Relaxed structures: La2SbSe

Films of La2SbSe with (11-20) faces were cut to different thicknesses. Each has the bulk's composition, and bare surfaces. Indices refer to the conventional cell of the ordered crystal (R-3m). On the cubic axes of the simpler crystal in which Se and Sb aren't told apart, (11-20) is of the type {110}. The in-plane lattice was held at the bulk's, and all atoms relaxed.

The (11-20) surface of La2SbSe (R-3m), 4.4 Å film, relaxed in r2SCAN:
8
Lattice="7.7236 0.0017 0 -2.6194 7.3346 0 0 0 15.2145" pbc="T T F"
Sb -1.31 3.667 6.219
Se 3.862 0.001 6.57
La 1.309 1.783 6.834
La 3.795 5.554 6.834
La 5.105 1.886 8.381
La -0.001 5.45 8.381
Se 2.552 3.668 8.645
Sb 0 0 8.995

The (11-20) surface of La2SbSe (R-3m), 4.4 Å film, relaxed in PBEsol:
8
Lattice="7.6037 0.0007 0 -2.5796 7.2231 0 0 0 15.2145" pbc="T T F"
Sb -1.29 3.612 6.236
Se 3.802 0 6.575
La 1.301 1.75 6.823
La 3.724 5.473 6.823
La 5.013 1.862 8.392
La 0.011 5.362 8.392
Se 2.512 3.612 8.64
Sb 0 0 8.978

The (11-20) surface of La2SbSe (R-3m), 6.6 Å film, relaxed in r2SCAN:
12
Lattice="7.7236 0.0017 0 -2.6194 7.3346 0 0 0 17.4289" pbc="T T F"
Sb -1.31 3.667 6.265
Se 3.862 0.001 6.62
La 1.384 1.869 6.644
La 3.721 5.467 6.644
Sb 0 0 8.714
La 5.118 1.872 8.714
Se 2.552 3.668 8.714
La -0.014 5.464 8.714
Se 3.862 0.001 10.809
La 1.384 1.869 10.785
La 3.721 5.467 10.785
Sb -1.31 3.667 11.164

The (11-20) surface of La2SbSe (R-3m), 6.6 Å film, relaxed in PBEsol:
12
Lattice="7.6037 0.0007 0 -2.5796 7.2231 0 0 0 17.4289" pbc="T T F"
Sb -1.29 3.612 6.291
Se 3.802 0 6.637
La 1.379 1.836 6.663
La 3.645 5.388 6.663
Sb 0 0 8.714
La 5.03 1.847 8.714
Se 2.512 3.612 8.714
La -0.006 5.377 8.714
Se 3.802 0 10.792
La 1.379 1.836 10.766
La 3.645 5.388 10.766
Sb -1.29 3.612 11.138

The (11-20) surface of La2SbSe (R-3m), 8.9 Å film, relaxed in r2SCAN:
16
Lattice="7.7236 0.0017 0 -2.6194 7.3346 0 0 0 19.6434" pbc="T T F"
Sb -1.31 3.667 6.262
Se 3.862 0.001 6.535
La 1.372 1.886 6.681
La 3.733 5.45 6.681
La 5.082 1.834 8.617
La 0.022 5.502 8.617
Sb 0 0 8.703
Se 2.552 3.668 8.749
Se 3.862 0.001 10.894
Sb -1.31 3.667 10.94
La 1.332 1.835 11.026
La 3.772 5.502 11.026
La 5.042 1.783 12.962
La 0.062 5.553 12.962
Se 2.552 3.668 13.108
Sb 0 0 13.381

The (11-20) surface of La2SbSe (R-3m), 8.9 Å film, relaxed in PBEsol:
16
Lattice="7.6037 0.0007 0 -2.5796 7.2231 0 0 0 19.6434" pbc="T T F"
Sb -1.29 3.612 6.319
Se 3.802 0 6.56
La 1.37 1.855 6.716
La 3.654 5.369 6.716
La 4.987 1.801 8.648
La 0.037 5.423 8.648
Sb 0 0 8.72
Se 2.512 3.612 8.771
Se 3.802 0 10.872
Sb -1.29 3.612 10.924
La 1.327 1.811 10.995
La 3.698 5.412 10.995
La 4.944 1.757 12.927
La 0.08 5.466 12.927
Se 2.512 3.612 13.083
Sb 0 0 13.324

The (11-20) surface of La2SbSe (R-3m), 11.1 Å film, relaxed in r2SCAN:
20
Lattice="7.7236 0.0017 0 -2.6194 7.3346 0 0 0 21.8578" pbc="T T F"
Sb -1.31 3.667 6.271
Se 3.862 0.001 6.563
La 1.377 1.889 6.661
La 3.727 5.447 6.661
La 5.095 1.84 8.629
La 0.009 5.496 8.629
Sb 0 0 8.672
Se 2.552 3.668 8.71
Se 3.862 0.001 10.929
La 1.362 1.873 10.929
Sb -1.31 3.667 10.929
La 3.742 5.463 10.929
Se 2.552 3.668 13.148
Sb 0 0 13.186
La 5.095 1.84 13.228
La 0.009 5.496 13.228
La 1.377 1.889 15.196
La 3.727 5.447 15.196
Se 3.862 0.001 15.294
Sb -1.31 3.667 15.587

The (11-20) surface of La2SbSe (R-3m), 11.1 Å film, relaxed in PBEsol:
20
Lattice="7.6037 0.0007 0 -2.5796 7.2231 0 0 0 21.8578" pbc="T T F"
Sb -1.29 3.612 6.347
Se 3.802 0 6.602
La 1.371 1.855 6.713
La 3.653 5.369 6.713
Sb 0 0 8.712
La 4.998 1.805 8.677
Se 2.512 3.612 8.741
La 0.026 5.419 8.677
Se 3.802 0 10.929
La 1.356 1.851 10.929
Sb -1.29 3.612 10.929
La 3.668 5.373 10.929
Sb 0 0 13.146
Se 2.512 3.612 13.117
La 4.998 1.805 13.181
La 0.026 5.419 13.181
La 1.371 1.855 15.145
La 3.653 5.369 15.145
Se 3.802 0 15.256
Sb -1.29 3.612 15.511
